Computed properties of Ga3Al2P3Sb2 (Imm2)

The starting structure is that of GaP (F-43m), with 2/5 of the P replaced by Sb and 2/5 of the Ga replaced by Al in one ordered arrangement.

Our DFT code relaxed the cell in HSE06, with our DFT code's soft PAW datasets, plane waves to 420 eV, Gaussian smearing of 0.02 eV. That geometry also served for r2SCAN+SOC (our DFT code). A copy was also relaxed with r2SCAN (our DFT code).

Computing times, on virtual CPUs of a shared AMD EPYC server
Method | k-points | One run
HSE06 (our DFT code) | 6×6×6 | 58 s on 6 CPUs
HSE06 (VASP) | 4×4×4 | not given
r2SCAN (our DFT code) | 6×6×6 | 91 s on 1 CPU
r2SCAN+SOC (our DFT code) | 6×6×6 | 81 s on 2 CPUs
HISS (our DFT code) | 4×4×4 | 74 s on 2 CPUs
One run is the wall time to compute the 10-atom cell from scratch, at fixed geometry with those k-points, plus any analysis of its bands, orbitals and charges, which differs between methods. Semilocal runs correct the energies, forces and stresses of HSE06 (VASP) and HISS (our DFT code) for a coarse k-mesh, and a single run's time leaves them out.

The formation energy's elemental references include orthorhombic P.

data_Ga3Al2P3Sb2
_symmetry_space_group_name_H-M 'Imm2'
_symmetry_Int_Tables_number 44
_cell_length_a 4.056
_cell_length_b 20.356
_cell_length_c 5.699
_cell_angle_alpha 90
_cell_angle_beta 90
_cell_angle_gamma 90
loop_
_atom_site_label
_atom_site_fract_x
_atom_site_fract_y
_atom_site_fract_z
Al1 0 0.0904 0.0198
P1 0 0.4092 0.7498
P2 0 0 0.7538
Ga1 0 0.3104 0.9694
Ga2 0 0.5 0.0175
Sb1 0 0.1964 0.7504

Al has 3 P at 2.38 to 2.41 and 1 Sb at 2.65 Å.

Property | HSE06 | r2SCAN | r2SCAN+SOC
Band gap (eV) | 0.98 | 0.67 | 0.67
Formation energy (eV/atom) | −0.426 | −0.425 | n/a
Volume per atom (Å³) | 23.53 | 23.49 | n/a
Harmonic-mean electron mass (m_e) | n/a | 0.337 | 0.338

In HSE06 the gap is direct; the valence edge is mainly Sb p. Local-orbital PBEsol in the program CP2K disagrees on the band gap, giving 0.32 eV. PBEsol in our DFT code disagrees on the band gap, giving 0.32 eV.

At 0 K, PBEsol in our DFT code finds no imaginary vibration at the zone centre.